Al8N4As3P (Cm)

This crystal was derived from B2NP (Pmn21; itself made from BN by substitution) by replacing B by Al, then replacing 75% of the P by As in an ordered pattern.

Structure relaxed by r2SCAN in the program VASP. Relaxed separately: PBEsol (VASP) and the machine-learned potential SevenNet-l3i5.

Computing times, on virtual CPUs of a shared Intel Xeon server
Method | k-points | One run
r2SCAN (VASP) | 6×6×6 | 5.1 min on 4 CPUs
PBEsol (VASP) | 6×6×6 | 3.1 min on 2 CPUs
HLE17 (VASP) | 6×6×6 | 4.7 min on 4 CPUs
HSE06 (VASP) | 6×6×6 | 41 min on 16 CPUs
HSE03 (VASP) | 3×3×3 | 5.5 min on 16 CPUs
SevenNet-l3i5 | n/a | under 1 s on 1 CPU
One run is the wall time to compute the 16-atom cell from scratch, at fixed geometry with those k-points, plus any analysis of its bands, orbitals and charges, which differs between methods. HSE06 (VASP) takes its exact exchange from every second k-point along each axis.

The formation energy's elemental references include orthorhombic P. The density of states is a broadened average over interpolated bands, and can be 20% or more from the value at the Fermi level itself.

Method | Formation energy (eV/atom) | Volume per atom (Å³) | Bulk modulus (GPa) | Density of states within 0.4 eV of E_F (states/eV per atom)
r2SCAN | −0.806 | 15.23 | n/a | 0.04
PBEsol | −0.680 | 15.10 | n/a | 0.13
SevenNet-l3i5 | −0.655 | 15.29 | 90 | n/a

It has no band gap in r2SCAN.

At 0 K, SevenNet-l3i5 finds no imaginary vibration in a supercell of 64 atoms.

data_Al8N4As3P
_symmetry_space_group_name_H-M 'Cm'
_symmetry_Int_Tables_number 8
_cell_length_a 11.178
_cell_length_b 6.936
_cell_length_c 8.408
_cell_angle_alpha 90
_cell_angle_beta 131.61
_cell_angle_gamma 90
loop_
_atom_site_label
_atom_site_fract_x
_atom_site_fract_y
_atom_site_fract_z
Al1 0.7444 0 0.9554
Al2 0.2499 0 0.9592
Al3 0.0387 0.2491 0.04
Al4 0.4065 0.2468 0.3671
Al5 0.7925 0 0.6363
Al6 0.3 0 0.6355
N1 0.9088 0 0.9334
N2 0.4123 0 0.9322
N3 0.2272 0.249 0.0667
As1 0.1332 0.2491 0.3942
As2 0.9904 0 0.6082
P1 0.4904 0 0.604